Relaxed structures: Mn2AlB2

Biaxial strain was applied to Mn2AlB2 in the (100) plane. Positive strain is tensile. The atoms and the rest of the lattice relaxed, so that the only stress is the imposed one.

Mn2AlB2 (Cmmm), spin-polarized, relaxed in optPBE-vdW (VASP):
{"group": "Cmmm", "cell": {"a": 2.9, "b": 11.064, "c": 2.838}, "sites": [["Al", "2c", 0, 0.5, 0.5], ["B", "4j", 0, 0.2939, 0.5], ["Mn", "4i", 0, 0.1438, 0]]}

Mn2AlB2 (Cmmm), spin-polarized, relaxed in HISS (our DFT code) (doubtful):
{"group": "Cmmm", "cell": {"a": 2.864, "b": 11.149, "c": 2.798}, "sites": [["Al", "2c", 0, 0.5, 0.5], ["B", "4j", 0, 0.2956, 0.5], ["Mn", "4i", 0, 0.1491, 0]]}

Mn2AlB2 (Cmmm), -2.4% biaxial strain in the (100) plane, spin-polarized, relaxed in PBEsol (our DFT code):
{"group": "Cmmm", "cell": {"a": 2.914, "b": 10.734, "c": 2.731}, "sites": [["Al", "2c", 0, 0.5, 0.5], ["B", "4j", 0, 0.2941, 0.5], ["Mn", "4i", 0, 0.1432, 0]]}

Mn2AlB2 (Cmmm), -2.4% biaxial strain in the (100) plane, spin-polarized, relaxed in optPBE-vdW (VASP):
{"group": "Cmmm", "cell": {"a": 2.941, "b": 10.798, "c": 2.77}, "sites": [["Al", "2c", 0, 0.5, 0.5], ["B", "4j", 0, 0.2937, 0.5], ["Mn", "4i", 0, 0.1422, 0]]}

Mn2AlB2 (Cmmm), -2.4% biaxial strain in the (100) plane, spin-polarized, relaxed in HSE06 (our DFT code):
{"group": "Cmmm", "cell": {"a": 2.902, "b": 10.701, "c": 2.731}, "sites": [["Al", "2c", 0, 0.5, 0.5], ["B", "4j", 0, 0.2951, 0.5], ["Mn", "4i", 0, 0.1454, 0]]}

Mn2AlB2 (Cmmm), -2.4% biaxial strain in the (100) plane, spin-polarized, relaxed in HISS (our DFT code) (doubtful):
{"group": "Cmmm", "cell": {"a": 2.908, "b": 10.846, "c": 2.728}, "sites": [["Al", "2c", 0, 0.5, 0.5], ["B", "4j", 0, 0.2953, 0.5], ["Mn", "4i", 0, 0.1484, 0]]}

Mn2AlB2 (Cmmm), -1.2% biaxial strain in the (100) plane, spin-polarized, relaxed in PBEsol (our DFT code):
{"group": "Cmmm", "cell": {"a": 2.891, "b": 10.865, "c": 2.764}, "sites": [["Al", "2c", 0, 0.5, 0.5], ["B", "4j", 0, 0.2942, 0.5], ["Mn", "4i", 0, 0.1439, 0]]}

Mn2AlB2 (Cmmm), -1.2% biaxial strain in the (100) plane, spin-polarized, relaxed in optPBE-vdW (VASP):
{"group": "Cmmm", "cell": {"a": 2.92, "b": 10.931, "c": 2.804}, "sites": [["Al", "2c", 0, 0.5, 0.5], ["B", "4j", 0, 0.2938, 0.5], ["Mn", "4i", 0, 0.1429, 0]]}

Mn2AlB2 (Cmmm), -1.2% biaxial strain in the (100) plane, spin-polarized, relaxed in HSE06 (our DFT code):
{"group": "Cmmm", "cell": {"a": 2.884, "b": 10.832, "c": 2.764}, "sites": [["Al", "2c", 0, 0.5, 0.5], ["B", "4j", 0, 0.2952, 0.5], ["Mn", "4i", 0, 0.146, 0]]}

Mn2AlB2 (Cmmm), -1.2% biaxial strain in the (100) plane, spin-polarized, relaxed in HISS (our DFT code) (doubtful):
{"group": "Cmmm", "cell": {"a": 2.891, "b": 10.979, "c": 2.761}, "sites": [["Al", "2c", 0, 0.5, 0.5], ["B", "4j", 0, 0.2954, 0.5], ["Mn", "4i", 0, 0.1493, 0]]}

Mn2AlB2 (Cmmm), +1.2% biaxial strain in the (100) plane, spin-polarized, relaxed in PBEsol (our DFT code):
{"group": "Cmmm", "cell": {"a": 2.847, "b": 11.129, "c": 2.831}, "sites": [["Al", "2c", 0, 0.5, 0.5], ["B", "4j", 0, 0.2946, 0.5], ["Mn", "4i", 0, 0.147, 0]]}

Mn2AlB2 (Cmmm), +1.2% biaxial strain in the (100) plane, spin-polarized, relaxed in optPBE-vdW (VASP):
{"group": "Cmmm", "cell": {"a": 2.88, "b": 11.196, "c": 2.872}, "sites": [["Al", "2c", 0, 0.5, 0.5], ["B", "4j", 0, 0.2941, 0.5], ["Mn", "4i", 0, 0.1455, 0]]}

Mn2AlB2 (Cmmm), +1.2% biaxial strain in the (100) plane, spin-polarized, relaxed in HSE06 (our DFT code):
{"group": "Cmmm", "cell": {"a": 2.849, "b": 11.095, "c": 2.832}, "sites": [["Al", "2c", 0, 0.5, 0.5], ["B", "4j", 0, 0.2956, 0.5], ["Mn", "4i", 0, 0.1473, 0]]}

Mn2AlB2 (Cmmm), +1.2% biaxial strain in the (100) plane, spin-polarized, relaxed in HISS (our DFT code) (doubtful):
{"group": "Cmmm", "cell": {"a": 2.824, "b": 11.246, "c": 2.828}, "sites": [["Al", "2c", 0, 0.5, 0.5], ["B", "4j", 0, 0.296, 0.5], ["Mn", "4i", 0, 0.1477, 0]]}

Mn2AlB2 (Cmmm), +2.4% biaxial strain in the (100) plane, spin-polarized, relaxed in PBEsol (our DFT code):
{"group": "Cmmm", "cell": {"a": 2.826, "b": 11.261, "c": 2.865}, "sites": [["Al", "2c", 0, 0.5, 0.5], ["B", "4j", 0, 0.2948, 0.5], ["Mn", "4i", 0, 0.1485, 0]]}

Mn2AlB2 (Cmmm), +2.4% biaxial strain in the (100) plane, spin-polarized, relaxed in optPBE-vdW (VASP):
{"group": "Cmmm", "cell": {"a": 2.858, "b": 11.329, "c": 2.906}, "sites": [["Al", "2c", 0, 0.5, 0.5], ["B", "4j", 0, 0.2943, 0.5], ["Mn", "4i", 0, 0.1473, 0]]}

Mn2AlB2 (Cmmm), +2.4% biaxial strain in the (100) plane, spin-polarized, relaxed in HSE06 (our DFT code) (doubtful):
{"group": "Cmmm", "cell": {"a": 2.834, "b": 11.227, "c": 2.865}, "sites": [["Al", "2c", 0, 0.5, 0.5], ["B", "4j", 0, 0.2962, 0.5], ["Mn", "4i", 0, 0.1495, 0]]}

Mn2AlB2 (Cmmm), +2.4% biaxial strain in the (100) plane, spin-polarized, relaxed in HISS (our DFT code) (doubtful):
{"group": "Cmmm", "cell": {"a": 3.018, "b": 11.379, "c": 2.862}, "sites": [["Al", "2c", 0, 0.5, 0.5], ["B", "4j", 0, 0.2919, 0.5], ["Mn", "4i", 0, 0.1448, 0]]}

Mn2AlB2 (Cmmm), +2.4% biaxial strain in the (100) plane, other dimensions held, spin-polarized, relaxed in PBEsol (our DFT code):
{"group": "Cmmm", "cell": {"a": 2.87, "b": 11.261, "c": 2.865}, "sites": [["Al", "2c", 0, 0.5, 0.5], ["B", "4j", 0, 0.2942, 0.5], ["Mn", "4i", 0, 0.1486, 0]]}

Mn2AlB2 (Cmmm), +2.4% biaxial strain in the (100) plane, other dimensions held, spin-polarized, relaxed in optPBE-vdW (VASP):
{"group": "Cmmm", "cell": {"a": 2.9, "b": 11.329, "c": 2.906}, "sites": [["Al", "2c", 0, 0.5, 0.5], ["B", "4j", 0, 0.2937, 0.5], ["Mn", "4i", 0, 0.1473, 0]]}

Mn2AlB2 (Cmmm), +2.4% biaxial strain in the (100) plane, other dimensions held, spin-polarized, relaxed in HSE06 (our DFT code) (doubtful):
{"group": "Cmmm", "cell": {"a": 2.866, "b": 11.227, "c": 2.865}, "sites": [["Al", "2c", 0, 0.5, 0.5], ["B", "4j", 0, 0.294, 0.5], ["Mn", "4i", 0, 0.1448, 0]]}

Mn2AlB2 (Cmmm), +2.4% biaxial strain in the (100) plane, other dimensions held, spin-polarized, relaxed in HISS (our DFT code) (doubtful):
{"group": "Cmmm", "cell": {"a": 2.871, "b": 11.379, "c": 2.862}, "sites": [["Al", "2c", 0, 0.5, 0.5], ["B", "4j", 0, 0.2926, 0.5], ["Mn", "4i", 0, 0.1448, 0]]}
